Relaxed structures: HfSnO4

In HfSnO4, one Sn atom in 4 was replaced by V, Cu or Ta. All runs used one cell of 24 atoms, in which the atoms and the lattice relaxed.

V substituting for Sn in HfSnO4 (P-4m2), 1 in 4, spin-polarized, relaxed in r2SCAN (VASP):
{"group": "I-4m2", "cell": {"a": 7.074, "c": 10.548}, "sites": [["Hf", "8g", 0.2473, 0.2473, 0], ["O", "8i", 0, 0.2316, 0.5931], ["O", "8i", 0, 0.2383, 0.0915], ["O", "8i", 0, 0.2553, 0.8456], ["O", "8i", 0, 0.2689, 0.3375], ["Sn", "2d", 0, 0.5, 0.75], ["Sn", "4e", 0, 0, 0.2529], ["V", "2c", 0, 0.5, 0.25]]}

V substituting for Sn in HfSnO4 (P-4m2), 1 in 4, spin-polarized, relaxed in PBE (VASP):
{"group": "I-4m2", "cell": {"a": 7.142, "c": 10.711}, "sites": [["Hf", "8g", 0.2468, 0.2468, 0], ["O", "8i", 0, 0.2305, 0.5916], ["O", "8i", 0, 0.2383, 0.0898], ["O", "8i", 0, 0.2555, 0.8458], ["O", "8i", 0, 0.2721, 0.3366], ["Sn", "2d", 0, 0.5, 0.75], ["Sn", "4e", 0, 0, 0.2539], ["V", "2c", 0, 0.5, 0.25]]}

Ta substituting for Sn in HfSnO4 (P-4m2), 1 in 4, spin-polarized, relaxed in r2SCAN (VASP):
{"group": "I-4m2", "cell": {"a": 7.182, "c": 10.453}, "sites": [["Hf", "8g", 0.246, 0.246, 0], ["O", "8i", 0, 0.2227, 0.8594], ["O", "8i", 0, 0.2444, 0.594], ["O", "8i", 0, 0.25, 0.3369], ["O", "8i", 0, 0.2966, 0.0934], ["Sn", "2d", 0, 0.5, 0.75], ["Sn", "4e", 0, 0, 0.2589], ["Ta", "2c", 0, 0.5, 0.25]]}

Ta substituting for Sn in HfSnO4 (P-4m2), 1 in 4, spin-polarized, relaxed in PBE (VASP):
{"group": "I-4m2", "cell": {"a": 7.244, "c": 10.587}, "sites": [["Hf", "8g", 0.246, 0.246, 0], ["O", "8i", 0, 0.2232, 0.8594], ["O", "8i", 0, 0.2425, 0.5924], ["O", "8i", 0, 0.2513, 0.3358], ["O", "8i", 0, 0.2962, 0.0923], ["Sn", "2d", 0, 0.5, 0.75], ["Sn", "4e", 0, 0, 0.259], ["Ta", "2c", 0, 0.5, 0.25]]}
